Computed properties of CoPt3Ge4 (Pm)

The starting structure is that of PtGe (Pnma), with 1/4 of the Pt replaced by Co in one ordered arrangement.

Method
We optimised the atoms and lattice with plane-wave PBE in VASP, keeping the symmetry. For comparison we relaxed it with the machine-learned potential MACE-MPA-0.

Computing times, on virtual CPUs of a shared server
Method | k-points | One run
PBE (VASP) | 7×11×6 | 2.9 min on 4 CPUs
MACE-MPA-0 | n/a | under 1 s on 1 CPU
One run is the wall time to compute the 8-atom cell from scratch, at fixed geometry with those k-points, plus any analysis of its bands, orbitals and charges, which differs between methods.

The density of states is a broadened average over interpolated bands, and can be 20% or more from the value at the Fermi level itself. The properties listed below are for a state with no moment on Co.

Properties
Formation energy (eV/atom): PBE gives −0.414, MACE-MPA-0 gives −0.428
Volume per atom (Å³): PBE gives 15.90, MACE-MPA-0 gives 15.90
Bulk modulus (GPa): MACE-MPA-0 gives 150
Density of states at E_F (states/eV per atom): PBE gives 0.37

It has no band gap in PBE, and the states at the Fermi level are mainly Co d and Pt d.

Stability
At 0 K, MACE-MPA-0 finds no imaginary vibration in a supercell of 64 atoms.

Structure
The crystal is monoclinic, Pm (No. 6), with a = 5.608 Å, b = 3.683 Å, c = 6.158 Å, β = 90.2°. Its sites are Co 1b (0.499, 1/2, 0.698); Ge 1b (0.806, 1/2, 0.422), 1a (0.207, 0, 0.602), 1b (0.324, 1/2, 0.075), 1a (0.674, 0, 0.897); Pt 1b (0.996, 1/2, 0.802), 1a (0.995, 0, 0.191), 1a (0.499, 0, 0.313).